Orthorhombic Cu4Mn4PAs3 from first principles

The starting structure is that of CuMnAs (P4/nmm), with 1/4 of the As replaced by P in one ordered arrangement.

Structure relaxed by PBEsol in the program Quantum ESPRESSO. Relaxed separately: the machine-learned potential MACE-MPA-0.

Computing times, on virtual CPUs of a shared server
Method | k-points | One run
PBEsol (Quantum ESPRESSO) | 9×5×5 | 6.1 min on 16 CPUs
MACE-MPA-0 | n/a | under 1 s on 1 CPU
One run is the wall time to compute the 12-atom cell from scratch, at fixed geometry with those k-points, plus any analysis of its bands, orbitals and charges, which differs between methods.

The formation energy's elemental references include antiferromagnetic fcc Mn and orthorhombic P. The density of states is a broadened average over interpolated bands, and can be 20% or more from the value at the Fermi level itself. Bulk Cu4Mn4PAs3 was computed with parallel spins. At its relaxed geometry under PBEsol, one antiparallel start ends about 140 meV per magnetic atom lower, so the moment, gap and stability given are not the ground state's.

The crystal is orthorhombic (Amm2). Its primitive cell in extended XYZ format, in Å:
12
Lattice="0 3.4887 0 -3.5322 0 6.3432 3.5322 0 6.3432" pbc="T T T"
P 0 1.744 4.849
Mn 1.547 0 5.388
Mn 0 1.744 7.124
Mn -1.547 0 5.388
Mn 0 1.744 0.986
Cu 0 0 9.546
Cu 1.758 1.744 3.237
Cu 0 0 3.175
Cu -1.758 1.744 3.237
As -1.739 0 7.758
As 0 1.744 11.327
As 1.739 0 7.758

Formation energy (eV/atom): PBEsol gives −0.052, MACE-MPA-0 gives −0.088
Spin moment per atom (μB): PBEsol gives 0.92
Volume per atom (Å³): PBEsol gives 13.03, MACE-MPA-0 gives 14.01
Bulk modulus (GPa): MACE-MPA-0 gives 63
Density of states within 0.4 eV of E_F (states/eV per atom): PBEsol gives 0.66

It has no band gap in PBEsol, and the states at the Fermi level are mainly Mn d. In VASP, PBEsol gives a spin moment per atom of 0.81 μB.

At 0 K, MACE-MPA-0 finds no imaginary vibration in a supercell of 24 atoms.